Crystal record: Sr2ScCuO6 (Fm-3m)

Sr2ScCuO6 was derived from Sr2ScAuO6 (Fm-3m) by replacing Au by Cu.

How was it computed?
r2SCAN: meta-GGA DFT (VASP), gave the structure
PBEsol: plane-wave DFT (VASP), relaxed for itself
MACE-MPA-0: machine-learned potential, relaxed for itself
LAK: meta-GGA DFT (VASP), at the r2SCAN geometry

Computing times, on virtual CPUs of a shared Intel Xeon server
Method | k-points | One run
r2SCAN (VASP) | 7×7×7 | not given
r2SCAN (GPAW) | 7×7×7 | 3.5 min on 4 CPUs
PBEsol (VASP) | 7×7×7 | not given
LAK (VASP) | 7×7×7 | not given
MACE-MPA-0 | n/a | under 1 s on 1 CPU
PBEsol+DMFT (w2dynamics) | 12×12×12 | not given
One run is the wall time to compute the 10-atom cell from scratch, at fixed geometry with those k-points, plus any analysis of its bands, orbitals and charges, which differs between methods. DMFT's k-points and times are for primitive cells, which can have fewer atoms, and one run covers its bands and all the iterations of its loop.

The density of states is a broadened average over interpolated bands, and can be 20% or more from the value at the Fermi level itself.

Where are the atoms?
The crystal is cubic (Fm-3m). Its primitive cell in fractional coordinates:
a, b, c = 5.547, 5.547, 5.547 Å; α, β, γ = 60°, 60°, 60°
O 0.7612 0.2388 0.2388
O 0.2388 0.7612 0.7612
O 0.2388 0.7612 0.2388
O 0.7612 0.2388 0.7612
O 0.2388 0.2388 0.7612
O 0.7612 0.7612 0.2388
Sc 0.5 0.5 0.5
Sr 0.25 0.25 0.25
Sr 0.75 0.75 0.75
Cu 0 0 0

What is known of its stability?
At 0 K, MACE-MPA-0 finds it unstable, with imaginary vibration at the zone centre (down to 51i cm⁻¹).

What does the calculation predict?
Property | Method and value
Formation energy (eV/atom) | r2SCAN gives −2.316, PBEsol gives −2.167, MACE-MPA-0 gives −2.221
Volume per atom (Å³) | r2SCAN gives 12.07, PBEsol gives 11.95, MACE-MPA-0 gives 12.41
Bulk modulus (GPa) | MACE-MPA-0 gives 126
Density of states at E_F (states/eV per atom) | r2SCAN gives 0.43, PBEsol gives 0.56, LAK gives 0.36

It has no band gap in r2SCAN, and the states at the Fermi level are mainly O p. Dynamical mean-field theory (PBEsol+DMFT in w2dynamics; U = 9.4 eV and J = 0.98 eV on Cu d; a static U of 8 eV on O p) describes the paramagnet at 600 K. Such results depend on U and J, and a gap is typically 0.6 eV off. The paramagnet is an insulator, whose states are 1% Cu d just below the gap and 24% just above. It has a gap of about 0.8 eV and no large unscreened d moment.